Crystal record: CrTaO3F2 (Cmcm)

The starting structure is that of CuWO3F2 (P21/m), with Cu replaced by Cr, and W replaced by Ta.

Method
VASP relaxed the atoms and the lattice in PBE+U, with PBE PAW potentials (O, F, Cr_pv, Ta_pv), a 520 eV cutoff, Gaussian smearing of 0.05 eV, U = 3.7 eV on Cr d and 7×2×7 k-points along the computed cell's own vectors. r2SCAN was run once at that geometry, with no U, from the same starting spins. Its potential for Cr has the 3p shell in the core. The spins are collinear and spin–orbit coupling is left out, so no moment has an orbital part. An atom's moment is the part within a sphere round it, so the atoms' moments needn't add up to the cell's. In a test, such moments on V to Ni lay typically 0.2 to 0.4 μB from measured ordered moments. In a test, a search of spin orders like the one below ended with antiparallel spins for three in four known antiferromagnets, and with parallel ones for seven in eight ferromagnets.

Computing times, on virtual CPUs of a shared Intel Xeon server
Method | k-points | Work | Runs | Total CPU time
PBE+U (VASP) | 7×2×7 | 1 cell of 14 atoms, relaxed | 7 | 5.8 h
r2SCAN (VASP) | 7×2×7 | 1 cell of 14 atoms, fixed geometry | 1 | 48 min
A total includes any relaxation, mostly from another method's geometry, and further runs for band edges, spin states, other properties or references, whose cells and meshes can differ.

The atoms moved far, or the cell changed much in shape, as it relaxed. So its bonds may not be those of the starting structure. The PBE+U formation energy is against the pure elements, each relaxed by the same method but with no U on Cr. It includes the fitted corrections of Wang et al. (2021) that the Materials Project uses: −0.687 eV for each O, −0.462 eV for each F and −1.999 eV for each Cr. In a test on known compounds, such values lay typically 0.05 eV per atom from measured enthalpies, and over 0.18 in one case of ten. It doesn't show whether the crystal is stable against other compounds.

Structure
The crystal is orthorhombic, Cmcm (No. 63), with a = 3.390 Å, b = 10.344 Å, c = 10.880 Å. These and the sites are of the conventional cell, and the computed one has 14 atoms.

Element | Site | Position | Spin moment in PBE+U (μB) | Spin moment in r2SCAN (μB)
O | 8f | 0, 0.3629, 0.1194 | 0.00 | 0.01
O | 4c | 0, 0.6677, 1/4 | 0.00 | 0.00
F | 8f | 0, 0.0803, 0.0800 | −0.02 | −0.02
Cr | 4b | 0, 1/2, 0 | 2.90 | 2.85
Ta | 4c | 0, 0.2527, 1/4 | 0.02 | 0.03

Results
Net spin moment of the 14-atom cell: PBE+U gives 6.00 μB, r2SCAN gives 6.00 μB
Formation energy: PBE+U gives −3.000 eV/atom
Volume: PBE+U gives 13.63 Å³ per atom

In PBE+U the state given has parallel spins, and a gap at the computed k-points. Its spins started with sizes of 4 μB on Cr. The crystal was first relaxed from a start with parallel spins, and two other patterns of signs were then tried at that geometry. The first state is the one given. The nearest other had antiparallel spins that cancel, and lay within 1 meV per atom of Cr of it, above or below. So small a difference leaves the true order open. The relaxation kept the symmetry of the atoms and their starting spins. Any distortions of under 0.02 Å were then averaged out. The crystal started in the space group P21/m and ended in Cmcm.